Relaxed structures: MgCrO4

In MgCrO4, a fraction x of the Cr atoms was replaced by S. Every composition used one cell of 12 atoms with 2 of these sites, and the atoms and the lattice relaxed.

MgCrO4 (Cmcm), relaxed in LDA (GPAW):
{"group": "Cmcm", "cell": {"a": 5.416, "b": 8.19, "c": 6.243}, "sites": [["Cr", "4c", 0, 0.36, 0.75], ["Mg", "4a", 0, 0, 0], ["O", "8f", 0, 0.2473, 0.541], ["O", "8g", 0.2466, 0.0245, 0.25]]}

MgCrO4 (Cmcm), relaxed in AM05 (SIESTA):
{"group": "Cmcm", "cell": {"a": 5.501, "b": 8.399, "c": 6.469}, "sites": [["Cr", "4c", 0, 0.3584, 0.75], ["Mg", "4a", 0, 0, 0], ["O", "8f", 0, 0.2473, 0.546], ["O", "8g", 0.2479, 0.0276, 0.25]]}

Mg2CrSO8 (Amm2), relaxed in r2SCAN (VASP):
{"group": "Amm2", "cell": {"a": 6.389, "b": 5.347, "c": 8.076}, "sites": [["Cr", "2b", 0.5, 0, 0.3566], ["Mg", "4c", 0.2475, 0, 0.9951], ["O", "4c", 0.1884, 0, 0.7482], ["O", "4c", 0.2906, 0, 0.2434], ["O", "4d", 0, 0.2274, 0.5373], ["O", "4e", 0.5, 0.2412, 0.9745], ["S", "2a", 0, 0, 0.6463]]}

Mg2CrSO8 (Amm2), relaxed in LDA (GPAW):
{"group": "Amm2", "cell": {"a": 6.304, "b": 5.28, "c": 7.991}, "sites": [["Cr", "2b", 0.5, 0, 0.3575], ["Mg", "4c", 0.2476, 0, 0.9959], ["O", "4c", 0.1922, 0, 0.7477], ["O", "4c", 0.2911, 0, 0.2448], ["O", "4d", 0, 0.2304, 0.5346], ["O", "4e", 0.5, 0.2419, 0.9755], ["S", "2a", 0, 0, 0.6453]]}

Mg2CrSO8 (Amm2), relaxed in AM05 (SIESTA):
{"group": "Amm2", "cell": {"a": 6.528, "b": 5.368, "c": 8.147}, "sites": [["Cr", "2b", 0.5, 0, 0.3573], ["Mg", "4c", 0.2485, 0, 0.9962], ["O", "4c", 0.1892, 0, 0.747], ["O", "4c", 0.2958, 0, 0.2459], ["O", "4d", 0, 0.2297, 0.5351], ["O", "4e", 0.5, 0.243, 0.9741], ["S", "2a", 0, 0, 0.6461]]}
